Crystal record: Sr2RhMnO6 (P-3m1)

The starting structure is that of Ba2IrInO6 (P-3m1), with In replaced by Mn, Ba replaced by Sr, and Ir replaced by Rh.

VASP relaxed the atoms and the lattice in PBE+U, with PBE PAW potentials (O, Mn_pv, Sr_sv, Rh_pv), a 520 eV cutoff, Gaussian smearing of 0.05 eV, U = 3.9 eV on Mn d and 5×5×2 k-points along the computed cell's own vectors. r2SCAN was run once at that geometry, with no U, from the same starting spins. The spins are collinear and spin–orbit coupling is left out, so no moment has an orbital part. An atom's moment is the part within a sphere round it, so the atoms' moments needn't add up to the cell's. In a test, such moments on V to Ni lay typically 0.2 to 0.4 μB from measured ordered moments. In a test, a search of spin orders like the one below ended with antiparallel spins for three in four known antiferromagnets, and with parallel ones for seven in eight ferromagnets.

Computing times, on virtual CPUs of a shared server
Method | k-points | Work | Runs | Total CPU time
PBE+U (VASP) | 5×5×2 | 1 cell of 30 atoms, relaxed | 7 | 12 h
r2SCAN (VASP) | 5×5×2 | 1 cell of 30 atoms, fixed geometry | 1 | 80 min
A total includes any relaxation, mostly from another method's geometry, and further runs for band edges, spin states, other properties or references, whose cells and meshes can differ.

A machine-learned potential finds that the relaxed structure, once disturbed, distorts and gains about 29 meV per atom or more. In a metal, r2SCAN tends to overstate moments. The PBE+U formation energy is against the pure elements, each relaxed by the same method but with no U on Mn. It includes the fitted corrections of Wang et al. (2021) that the Materials Project uses: −0.687 eV for each O and −1.668 eV for each Mn. In a test on known compounds, such values lay typically 0.05 eV per atom from measured enthalpies, and over 0.18 in one case of ten. It doesn't show whether the crystal is stable against other compounds.

The crystal is trigonal (P-3m1). Its 30-atom cell in JSON:
{"lattice_angstrom": [[5.5733, 0.0, 0.0], [-2.7866, 4.8266, 0.0], [0.0, 0.0, 13.8932]], "species": ["O", "O", "O", "O", "O", "O", "O", "O", "O", "O", "O", "O", "O", "O", "O", "O", "O", "O", "Mn", "Mn", "Mn", "Sr", "Sr", "Sr", "Sr", "Sr", "Sr", "Rh", "Rh", "Rh"], "fractional": [[0.8394, 0.6789, 0.0798], [0.8327, 0.6654, 0.4168], [0.5121, 0.0242, 0.2527], [0.9758, 0.4879, 0.2527], [0.6654, 0.8327, 0.5832], [0.3346, 0.1673, 0.4168], [0.1673, 0.8327, 0.5832], [0.1673, 0.3346, 0.5832], [0.3211, 0.1606, 0.0798], [0.8327, 0.1673, 0.4168], [0.8394, 0.1606, 0.0798], [0.1606, 0.3211, 0.9202], [0.1606, 0.8394, 0.9202], [0.5121, 0.4879, 0.2527], [0.6789, 0.8394, 0.9202], [0.0242, 0.5121, 0.7473], [0.4879, 0.9758, 0.7473], [0.4879, 0.5121, 0.7473], [0.6667, 0.3333, 0.3436], [0.3333, 0.6667, 0.6564], [0.0, 0.0, 0.0], [0.3333, 0.6667, 0.4122], [0.6667, 0.3333, 0.9123], [0.0, 0.0, 0.2511], [0.0, 0.0, 0.7489], [0.6667, 0.3333, 0.5878], [0.3333, 0.6667, 0.0877], [0.0, 0.0, 0.5], [0.6667, 0.3333, 0.1571], [0.3333, 0.6667, 0.8429]]}

Spin moments in μB, in the same order of atoms:
PBE+U: 0.11 0.09 −0.05 −0.05 0.09 0.09 0.09 0.09 0.11 0.09 0.11 0.11 0.11 −0.05 0.11 −0.05 −0.05 −0.05 3.03 3.03 2.93 0.00 0.00 0.01 0.01 0.00 0.00 0.67 0.49 0.49
r2SCAN: 0.15 0.13 −0.01 −0.01 0.13 0.13 0.13 0.13 0.15 0.13 0.15 0.15 0.15 −0.01 0.15 −0.01 −0.01 −0.01 2.73 2.73 2.64 0.00 0.00 0.00 0.00 0.00 0.00 0.64 0.58 0.58

Net spin moment of the 30-atom cell: PBE+U gives 12.00 μB, r2SCAN gives 12.00 μB
Formation energy: PBE+U gives −2.242 eV/atom
Volume: PBE+U gives 12.46 Å³ per atom

In PBE+U the state given has parallel spins, and no gap or one of under 0.1 eV. Its spins started with sizes of 5 μB on Mn and 1 μB on Rh. The crystal was first relaxed from a start with parallel spins, and two other patterns of signs were then tried at that geometry. The first state is the one given. The nearest other had antiparallel spins that don't cancel, with a net moment of 9.70 μB for this cell, and lay 11 meV per atom of Mn or Rh above it. An order that wasn't tried may lie lower. The relaxation kept the symmetry of the atoms and their starting spins. Any distortions of under 0.02 Å were then averaged out.